Crystal record: AuCO3 (R-3c)

AuCO3 was modelled from AgCO3 (R-3c) by replacing Ag by Au.

How was it computed?
We optimised the atoms and lattice with plane-wave r2SCAN in VASP, keeping the symmetry. For comparison we relaxed it with the machine-learned potential SevenNet-l3i5.

Computing times, on virtual CPUs of a shared AMD EPYC server
Method | k-points | One run
r2SCAN (VASP) | 7×7×7 | not given
r2SCAN (GPAW) | 7×7×7 | 7.6 min on 8 CPUs
MS-B86bl (VASP) | 7×7×7 | not given
rSCAN (VASP) | 7×7×7 | not given
SevenNet-l3i5 | n/a | under 1 s on 1 CPU
One run is the wall time to compute the 10-atom cell from scratch, at fixed geometry with those k-points, plus any analysis of its bands, orbitals and charges, which differs between methods.

A machine-learned potential finds that this structure, once disturbed, distorts and gains at least 138 meV per atom. The formation energy's elemental references include diamond-cubic C. The density of states is a broadened average over interpolated bands, and can be 20% or more from the value at the Fermi level itself. The k-mesh alone can make changes of about 3% in the density of states, so its trend here is hardly resolved.

Where are the atoms?
data_AuCO3
_symmetry_space_group_name_H-M 'R-3c'
_symmetry_Int_Tables_number 167
_cell_length_a 4.988
_cell_length_b 4.988
_cell_length_c 16.369
_cell_angle_alpha 90
_cell_angle_beta 90
_cell_angle_gamma 120
loop_
_atom_site_label
_atom_site_fract_x
_atom_site_fract_y
_atom_site_fract_z
C1 0 0 0.25
O1 0 0.2591 0.25
Au1 0 0 0

What does the calculation predict?
Formation energy (eV/atom): r2SCAN gives −0.652, SevenNet-l3i5 gives −0.620
Volume per atom (Å³): r2SCAN gives 11.76, SevenNet-l3i5 gives 12.73
Density of states within 0.4 eV of E_F (states/eV per atom): r2SCAN gives 0.51

It has no band gap in r2SCAN, and the states at the Fermi level are mainly Au d and O p.

What is known of its stability?
At 0 K, SevenNet-l3i5 finds it unstable, with imaginary vibration at the zone centre (down to 190i cm⁻¹).